Na3Nb2S11 (C2/c)

This crystal was built from K3Nb2S11 (C2/c) by replacing K by Na.

How was it computed?
Structure relaxed by PBEsol in our DFT code. Also run on that structure: the hybrid HSE06 (our DFT code).

Computing times, on virtual CPUs of a shared AMD EPYC server
Method | k-points | One run
PBEsol (our DFT code) | 3×2×3 | 82 s on 6 CPUs
r2SCAN (VASP) | 3×2×3 | not given
DSH (our DFT code) | 2×1×2 | 2.1 min on 8 CPUs
HSE06 (our DFT code) | 2×2×2 | 78 s on 12 CPUs
One run is the wall time to compute the 64-atom cell from scratch, at fixed geometry with those k-points, plus any analysis of its bands, orbitals and charges, which differs between methods. One run of DSH (our DFT code) leaves out the run for its permittivity. Semilocal runs correct the energies, forces and stresses of HSE06 (our DFT code) for a coarse k-mesh, and a single run's time leaves them out.

The formation energy's elemental references include the S8 molecule. The HSE06 k-mesh is coarse, which can put its gap about 0.05 eV off.

Where are the atoms?
data_Na3Nb2S11
_symmetry_space_group_name_H-M 'C2/c'
_symmetry_Int_Tables_number 15
_cell_length_a 33.74
_cell_length_b 7.723
_cell_length_c 12.001
_cell_angle_alpha 90
_cell_angle_beta 104.18
_cell_angle_gamma 90
loop_
_atom_site_label
_atom_site_fract_x
_atom_site_fract_y
_atom_site_fract_z
S1 0.1698 0.1045 0.5767
S2 0.047 0.2632 0.0838
S3 0.1275 0.4392 0.0624
S4 0.048 0.0746 0.3575
S5 0.2386 0.1354 0.0255
S6 0.1808 0.4916 0.0082
S7 0.4739 0.1211 0.0759
S8 0.121 0.0278 0.1137
S9 0.3574 0.3587 0.1331
S10 0.3993 0.1775 0.2204
S11 0.2086 0.2514 0.288
Na1 0.1282 0.263 0.3417
Na2 0.2868 0.1251 0.2559
Na3 0.0323 0.1055 0.6317
Nb1 0.4197 0.3311 0.0672
Nb2 0.1793 0.2136 0.1002

What does the calculation predict?
Method | Band gap (eV) | Formation energy (eV/atom) | Volume per atom (Å³) | Bulk modulus (GPa)
PBEsol | 1.20 | −0.781 | 23.69 | 13
HSE06 | 2.12 | n/a | n/a | n/a

In PBEsol the gap is indirect; the valence edge is mainly S p; the conduction edge is mainly Nb d and S p. The hybrid DSH in our DFT code disagrees on the band gap, giving 2.70 eV.

What is known of its stability?
At 0 K, PBEsol finds no imaginary vibration at the zone centre, though the machine-learned potential PET-OMAD-S finds it unstable, with imaginary vibration at the zone centre (down to 33i cm⁻¹).